Relaxed structures: Zn6S5Se

In Zn6S5Se, one S atom in 20 (site 3 of 5) was replaced by Cl, As or Sb. All runs used one cell of 48 atoms, in which the atoms and the lattice relaxed.

Cl substituting for S (site 3 of 5) in Zn6S5Se (P3m1), 1 in 20, relaxed in PBE (VASP):
{"group": "P3m1", "cell": {"a": 7.811, "c": 19.144}, "sites": [["Cl", "1a", 0, 0, 0.2903], ["S", "1a", 0, 0, 0.9634], ["S", "1b", "1/3", "2/3", 0.1268], ["S", "1b", "1/3", "2/3", 0.6225], ["S", "1c", "2/3", "1/3", 0.457], ["S", "3d", 0.0003, 0.5002, 0.9624], ["S", "3d", 0.1667, 0.3335, 0.4572], ["S", "3d", 0.3332, 0.1666, 0.6213], ["S", "3d", 0.3367, 0.1683, 0.1268], ["S", "3d", 0.5012, 0.0025, 0.2913], ["Se", "1c", "2/3", "1/3", 0.7908], ["Se", "3d", 0.1664, 0.3328, 0.7912], ["Zn", "1a", 0, 0, 0.1533], ["Zn", "1a", 0, 0, 0.8399], ["Zn", "1b", "1/3", "2/3", 0.002], ["Zn", "1b", "1/3", "2/3", 0.4995], ["Zn", "1c", "2/3", "1/3", 0.3345], ["Zn", "1c", "2/3", "1/3", 0.6611], ["Zn", "3d", 0.0029, 0.5014, 0.1669], ["Zn", "3d", 0.1663, 0.3326, 0.6615], ["Zn", "3d", 0.1785, 0.3569, 0.3356], ["Zn", "3d", 0.3343, 0.1671, 0.498], ["Zn", "3d", 0.3351, 0.1676, 0.0017], ["Zn", "3d", 0.5, 0.0001, 0.839]]}

As substituting for S (site 3 of 5) in Zn6S5Se (P3m1), 1 in 20, spin-polarized, relaxed in PBE (VASP):
{"group": "P3m1", "cell": {"a": 7.767, "c": 19.178}, "sites": [["As", "1a", 0, 0, 0.2892], ["S", "1a", 0, 0, 0.9628], ["S", "1b", "1/3", "2/3", 0.127], ["S", "1b", "1/3", "2/3", 0.6231], ["S", "1c", "2/3", "1/3", 0.4559], ["S", "3d", 0.001, 0.5005, 0.9615], ["S", "3d", 0.1681, 0.3363, 0.4583], ["S", "3d", 0.3336, 0.1668, 0.6209], ["S", "3d", 0.3363, 0.1682, 0.125], ["S", "3d", 0.5, 0.0001, 0.2915], ["Se", "1c", "2/3", "1/3", 0.7903], ["Se", "3d", 0.1661, 0.3322, 0.7905], ["Zn", "1a", 0, 0, 0.1645], ["Zn", "1a", 0, 0, 0.8409], ["Zn", "1b", "1/3", "2/3", 0.0034], ["Zn", "1b", "1/3", "2/3", 0.5004], ["Zn", "1c", "2/3", "1/3", 0.3324], ["Zn", "1c", "2/3", "1/3", 0.661], ["Zn", "3d", 0.0006, 0.5003, 0.8393], ["Zn", "3d", 0.166, 0.3321, 0.6612], ["Zn", "3d", 0.169, 0.3381, 0.3351], ["Zn", "3d", 0.3336, 0.1668, 0.4972], ["Zn", "3d", 0.3355, 0.1677, 0.0023], ["Zn", "3d", 0.5004, 0.0008, 0.1671]]}

Sb substituting for S (site 3 of 5) in Zn6S5Se (P3m1), 1 in 20, spin-polarized, relaxed in PBE (VASP):
{"group": "P3m1", "cell": {"a": 7.796, "c": 19.254}, "sites": [["S", "1a", 0, 0, 0.9626], ["S", "1b", "1/3", "2/3", 0.1264], ["S", "1b", "1/3", "2/3", 0.6259], ["S", "1c", "2/3", "1/3", 0.4563], ["S", "3d", 0.0019, 0.5009, 0.9603], ["S", "3d", 0.1695, 0.339, 0.4607], ["S", "3d", 0.3337, 0.1668, 0.6213], ["S", "3d", 0.3396, 0.1698, 0.1227], ["S", "3d", 0.5004, 0.0007, 0.2912], ["Sb", "1a", 0, 0, 0.2884], ["Se", "1c", "2/3", "1/3", 0.7904], ["Se", "3d", 0.1657, 0.3313, 0.7907], ["Zn", "1a", 0, 0, 0.1564], ["Zn", "1a", 0, 0, 0.8409], ["Zn", "1b", "1/3", "2/3", 0.0024], ["Zn", "1b", "1/3", "2/3", 0.5044], ["Zn", "1c", "2/3", "1/3", 0.3332], ["Zn", "1c", "2/3", "1/3", 0.6616], ["Zn", "3d", 0.001, 0.5005, 0.8382], ["Zn", "3d", 0.1655, 0.331, 0.6621], ["Zn", "3d", 0.1772, 0.3543, 0.3386], ["Zn", "3d", 0.3342, 0.1671, 0.498], ["Zn", "3d", 0.3374, 0.1687, 0.0003], ["Zn", "3d", 0.5002, 0.0003, 0.1661]]}
